HfZrMoN3 (P3m1)

HfZrMoN3 was modelled from HfZrNbN3 (P3m1; itself made from ZrN by substitution) by replacing Nb by Mo.

How was it computed?
PBE: plane-wave DFT (VASP), gave the structure
r2SCAN+SOC: meta-GGA DFT (our DFT code), relaxed for itself
SevenNet-0: machine-learned potential, relaxed for itself

Computing times, on virtual CPUs of a shared Intel Xeon (Granite Rapids) server
Method | k-points | One run
PBE (VASP) | 12×12×2 | not given
r2SCAN+SOC (our DFT code) | 12×12×2 | 89 s on 16 CPUs
SevenNet-0 | n/a | under 1 s on 1 CPU
One run is the wall time to compute the 12-atom cell from scratch, at fixed geometry with those k-points, plus any analysis of its bands, orbitals and charges, which differs between methods.

The density of states is a broadened average over interpolated bands, and can be 20% or more from the value at the Fermi level itself.

Where are the atoms?
The crystal is trigonal (P3m1). Its primitive cell in extended XYZ format, in Å:
12
Lattice="1.6179 0 2.8023 -3.2358 0 0 0 -15.1644 0" pbc="T T T"
N 0 -14.971 0
N -1.618 -2.578 0.934
N 0 -5.112 1.868
N 0 -7.871 0
N -1.618 -10.33 0.934
N 0 -12.506 1.868
Zr 0 -1.184 1.868
Zr -1.618 -6.439 0.934
Mo 0 -8.974 1.868
Mo 0 -11.008 0
Hf 0 -3.851 0
Hf -1.618 -13.744 0.934

What does the calculation predict?
Property | PBE | r2SCAN+SOC | SevenNet-0
Formation energy (eV/atom) | −1.211 | −1.340 | −1.218
Volume per atom (Å³) | 11.46 | 11.37 | 11.38
Bulk modulus (GPa) | n/a | n/a | 210
Density of states within 0.4 eV of E_F (states/eV per atom) | 0.32 | 0.28 | n/a

It has no band gap in PBE, and the states at the Fermi level are mainly Zr d and Mo d.

What is known of its stability?
At 0 K, SevenNet-0 finds it unstable, with imaginary vibration in a supercell of 48 atoms (down to 247i cm⁻¹).